Monoclinic Ta6FeC3S6 from first principles

This crystal was derived from Ta6CoC3S6 (C2/m) by replacing Co by Fe.

VASP relaxed the cell in PBEsol, with PBE PAW potentials (C, S, Fe, Ta_pv), a 520 eV cutoff, Gaussian smearing of 0.1 eV. That geometry also served for the hybrid HSE06 (VASP) and MS0 (VASP). A copy was also relaxed with the machine-learned potential MACE-MPA-0.

Computing times, on virtual CPUs of a shared AMD EPYC server
Method | k-points | One run
PBEsol (VASP) | 7×7×4 | not given
r2SCAN (Quantum ESPRESSO) | 7×7×4 | 47 min on 16 CPUs
MS0 (VASP) | 7×7×4 | not given
MN12-SX (VASP) | 4×4×2 | not given
HSE06 (VASP) | 6×6×4 | not given
MACE-MPA-0 | n/a | under 1 s on 1 CPU
PBEsol+DMFT (w2dynamics) | 8×8×4 | not given
One run is the wall time to compute the 16-atom cell from scratch, at fixed geometry with those k-points, plus any analysis of its bands, orbitals and charges, which differs between methods. HSE06 (VASP) takes its exact exchange from every second k-point along each axis. DMFT's k-points and times are for primitive cells, which can have fewer atoms, and one run covers its bands and all the iterations of its loop.

The properties listed below are for a state with no moment on Fe. The formation energy's elemental references include diamond-cubic C and the S8 molecule. HSE06 tends to make a metal's bands too wide and its moments too large, so a GGA is often nearer to measurement. MS0 is the first meta-GGA “made simple”. The density of states is a broadened average over interpolated bands, and can be 20% or more from the value at the Fermi level itself. A review of the runs doubts the density of states from r2SCAN (Quantum ESPRESSO), MS0 (VASP) and HSE06 (VASP), as a missing or small moment may come from starting with too little spin, or none.

data_Ta6FeC3S6
_symmetry_space_group_name_H-M 'C2/m'
_symmetry_Int_Tables_number 12
_cell_length_a 5.646
_cell_length_b 9.772
_cell_length_c 8.387
_cell_angle_alpha 90
_cell_angle_beta 103.08
_cell_angle_gamma 90
loop_
_atom_site_label
_atom_site_fract_x
_atom_site_fract_y
_atom_site_fract_z
C1 0 0.5 0.5
C2 0 0.169 0.5
S1 0.7185 0 0.1549
S2 0.2183 0.1663 0.1569
Fe1 0 0 0
Ta1 0.1188 0 0.361
Ta2 0.1192 0.3337 0.3578

Property | Method and value
Formation energy (eV/atom) | PBEsol gives −0.946, MACE-MPA-0 gives −0.896
Volume per atom (Å³) | PBEsol gives 14.09, MACE-MPA-0 gives 14.62
Bulk modulus (GPa) | MACE-MPA-0 gives 154
Density of states within 0.4 eV of E_F (states/eV per atom) | PBEsol gives 0.35, HSE06 gives 0.18, MS0 gives 0.24

It has no band gap in PBEsol, and the states at the Fermi level are mainly Ta d and Fe d. It has none in HSE06 either. Dynamical mean-field theory (PBEsol+DMFT in w2dynamics; U = 6.6 eV and J = 0.82 eV on Fe d; a static U of 3 eV on S p) describes the paramagnet at 600 K. Such results depend on U and J, and some true Mott insulators stay metals. The paramagnet is a Fermi liquid. It has a mass enhancement of 1.2 and no large unscreened d moment.

At 0 K, MACE-MPA-0 finds no imaginary vibration in a supercell of 64 atoms.